Relaxed structures: InGeTe2

Films of InGeTe2 with (11-20) faces were cut to different thicknesses. Each has the bulk's composition, and bare surfaces. Indices refer to the conventional cell of the ordered crystal (R-3m). The in-plane lattice was held at the bulk's, and all atoms relaxed.

The (11-20) surface of InGeTe2 (R-3m), 4.3 Å film, relaxed in r2SCAN (VASP):
8
Lattice="7.4791 0.0135 0 -2.4933 7.0315 0 0 0 15.1285" pbc="T T F"
Te 1.297 1.929 6.303
Te 3.689 5.116 6.303
Ge 3.74 0.007 6.967
In -1.247 3.516 6.951
In 0 0 8.177
Ge 2.493 3.523 8.162
Te 4.936 1.6 8.826
Te 0.05 5.445 8.826

The (11-20) surface of InGeTe2 (R-3m), 4.3 Å film, relaxed in PBEsol (GPAW):
8
Lattice="7.3567 0.0016 0 -2.4635 6.9476 0 0 0 15.1285" pbc="T T F"
Te 1.287 1.891 6.297
Te 3.606 5.058 6.297
Ge 3.678 0.001 6.955
In -1.232 3.474 6.96
In 0 0 8.169
Ge 2.447 3.475 8.173
Te 4.838 1.584 8.832
Te 0.056 5.365 8.832

The (11-20) surface of InGeTe2 (R-3m), 6.4 Å film, relaxed in r2SCAN (VASP):
12
Lattice="7.4791 0.0135 0 -2.4933 7.0315 0 0 0 17.2571" pbc="T T F"
In -1.247 3.516 6.379
Te 1.319 1.701 6.544
Te 3.667 5.344 6.544
Ge 3.74 0.007 6.739
In 0 0 8.629
Te 4.898 1.709 8.629
Ge 2.493 3.523 8.629
Te 0.088 5.336 8.629
Ge 3.74 0.007 10.518
Te 1.319 1.701 10.713
Te 3.667 5.344 10.713
In -1.247 3.516 10.878

The (11-20) surface of InGeTe2 (R-3m), 6.4 Å film, relaxed in PBEsol (GPAW):
12
Lattice="7.3567 0.0016 0 -2.4635 6.9476 0 0 0 17.2571" pbc="T T F"
In -1.232 3.474 6.461
Te 1.301 1.7 6.557
Te 3.592 5.249 6.557
Ge 3.678 0.001 6.714
In 0 0 8.629
Te 4.809 1.672 8.629
Ge 2.447 3.475 8.629
Te 0.084 5.277 8.629
Ge 3.678 0.001 10.543
Te 1.301 1.7 10.7
Te 3.592 5.249 10.7
In -1.232 3.474 10.796

The (11-20) surface of InGeTe2 (R-3m), 8.5 Å film, relaxed in r2SCAN (VASP):
16
Lattice="7.4791 0.0135 0 -2.4933 7.0315 0 0 0 19.3856" pbc="T T F"
Te 1.458 1.783 6.252
Te 3.528 5.262 6.252
In -1.247 3.516 6.423
Ge 3.74 0.007 6.936
In 0 0 8.083
Ge 2.493 3.523 8.151
Te 5.029 1.72 8.655
Te -0.044 5.325 8.655
Te 1.203 1.809 10.731
Te 3.783 5.236 10.731
Ge 3.74 0.007 11.234
In -1.247 3.516 11.303
Ge 2.493 3.523 12.45
In 0 0 12.963
Te 4.775 1.746 13.134
Te 0.211 5.299 13.134

The (11-20) surface of InGeTe2 (R-3m), 8.5 Å film, relaxed in PBEsol (GPAW):
16
Lattice="7.3567 0.0016 0 -2.4635 6.9476 0 0 0 19.3856" pbc="T T F"
Te 1.423 1.767 6.314
Te 3.47 5.182 6.314
In -1.232 3.474 6.56
Ge 3.678 0.001 6.972
In 0 0 8.149
Ge 2.447 3.475 8.273
Te 4.903 1.698 8.74
Te -0.01 5.251 8.74
Te 1.222 1.777 10.645
Te 3.671 5.172 10.645
Ge 3.678 0.001 11.113
In -1.232 3.474 11.237
Ge 2.447 3.475 12.414
In 0 0 12.826
Te 4.702 1.709 13.072
Te 0.191 5.24 13.072
